CuHfN2 (I41/amd)

CuHfN2 was derived from MgHfN2 (I41/amd) by replacing Mg by Cu.

The DFT code relaxed the cell in r2SCAN, with the DFT code's soft PAW datasets, plane waves to 500 eV, Gaussian smearing of 0.1 eV. A copy was also relaxed with the hybrid HSE06, PBEsol and the machine-learned potential PET-OMat-S.

Computing times, on virtual CPUs of a shared AMD EPYC server
Method | k-points | One run
r2SCAN | 12×12×12 | 1.8 min on 1 CPU
PBEsol | 12×12×12 | 67 s on 1 CPU
r2SCAN+rVV10 | 12×12×12 | 74 s on 1 CPU
HSE06 | 11×11×11 | 39 s on 16 CPUs
PET-OMat-S | n/a | under 1 s on 1 CPU
PBEsol+DMFT (w2dynamics) | 12×12×12 | not given
One run is the wall time to compute the 8-atom cell from scratch, at fixed geometry with those k-points, plus any analysis of its bands, orbitals and charges, which differs between methods. DMFT's k-points and times are for primitive cells, which can have fewer atoms, and one run covers its bands and all the iterations of its loop.

HSE06 tends to make a metal's bands too wide and its moments too large, so a GGA is often nearer to measurement. The density of states is a broadened average over interpolated bands, and can be 20% or more from the value at the Fermi level itself.

{"space_group": "I41/amd (No. 141, origin choice 1)", "abc_angstrom": [4.211, 4.211, 10.303], "angles": [90, 90, 90], "sites": [["N", "8e", 0, 0, 0.2203], ["Cu", "4b", 0, 0, 0.5], ["Hf", "4a", 0, 0, 0]]}

Property | Method and value
Formation energy (eV/atom) | r2SCAN gives −0.845, HSE06 gives −0.673, PBEsol gives −0.750, PET-OMat-S gives −0.742
Volume per atom (Å³) | r2SCAN gives 11.42, HSE06 gives 11.44, PBEsol gives 11.24, PET-OMat-S gives 11.57
Bulk modulus (GPa) | PBEsol gives 192, PET-OMat-S gives 177
Density of states at E_F (states/eV per atom) | r2SCAN gives 0.32, HSE06 gives 0.23, PBEsol gives 0.44
Shear modulus (GPa) | PBEsol gives 84, PET-OMat-S gives 77
Debye temperature from elasticity (K) | PBEsol gives 432, PET-OMat-S gives 415
Highest phonon at Γ (cm⁻¹) | r2SCAN gives 645, PBEsol gives 641, PET-OMat-S gives 616

It has no band gap in r2SCAN, and the states at the Fermi level are mainly N p and Cu d. It has none in HSE06 either. Dynamical mean-field theory (PBEsol+DMFT in w2dynamics; U = 9.4 eV and J = 0.98 eV on Cu d; a static U of 6 eV on N p) describes the paramagnet at 600 K. Such results depend on U and J, and some true Mott insulators stay metals. The paramagnet is a Fermi liquid. It has a mass enhancement of 1.0 and no large unscreened d moment.

At 0 K, r2SCAN finds no imaginary vibration at the zone centre.